LiCo2GaO4 (C2/m)

The starting structure is that of PtCoO2 (R-3m), with Pt replaced by equal parts of Li and Ga in one ordered arrangement.

Method
Structure relaxed by PBEsol in a DFT program. Relaxed separately: r2SCAN+rVV10.

Computing times, on virtual CPUs of a shared Intel Xeon (Granite Rapids) server
Method | k-points | One run
PBEsol | 14×8×14 | 90 s on 4 CPUs
r2SCAN+rVV10 | 14×8×14 | 54 s on 4 CPUs
One run is the wall time to compute the 8-atom cell from scratch, at fixed geometry with those k-points, plus any analysis of its bands, orbitals and charges, which differs between methods.

The density of states is a broadened average over interpolated bands, and can be 20% or more from the value at the Fermi level itself. The orbitals' densities at the program's own Fermi level add up to more than the PBEsol density of states. Two such values in three are over 10% too low, and some by half. The properties listed below are for a state with no moment on Co.

Structure
The crystal is monoclinic (C2/m). Its primitive cell in JSON:
{"lattice_angstrom": [[0.0, 2.8266, 0.0], [0.3627, 0.0, 5.0442], [5.3684, -1.4133, 1.1872]], "species": ["Li", "O", "O", "O", "O", "Co", "Co", "Ga"], "fractional": [[0.5, 0.5, 0.0], [0.3441, 0.3739, 0.6882], [0.158, 0.1582, 0.3161], [0.842, 0.8418, 0.6839], [0.6559, 0.6261, 0.3118], [0.7531, 0.2525, 0.5062], [0.2469, 0.7475, 0.4938], [0.0, 0.0, 0.0]]}

Properties
Property | Method and value
Formation energy (eV/atom) | PBEsol gives −1.116, r2SCAN+rVV10 gives −1.290
Volume per atom (Å³) | PBEsol gives 9.42, r2SCAN+rVV10 gives 9.55
Density of states at E_F (states/eV per atom) | PBEsol gives 0.09, r2SCAN+rVV10 gives 0.05
Highest phonon at Γ (cm⁻¹) | PBEsol gives 543

It has no band gap in PBEsol. The machine-learned potential PET-OMat-S has no result, as it relaxes the parent to another structure.

Stability
At 0 K, PBEsol finds it unstable, with imaginary vibration at the zone centre (down to 89i cm⁻¹).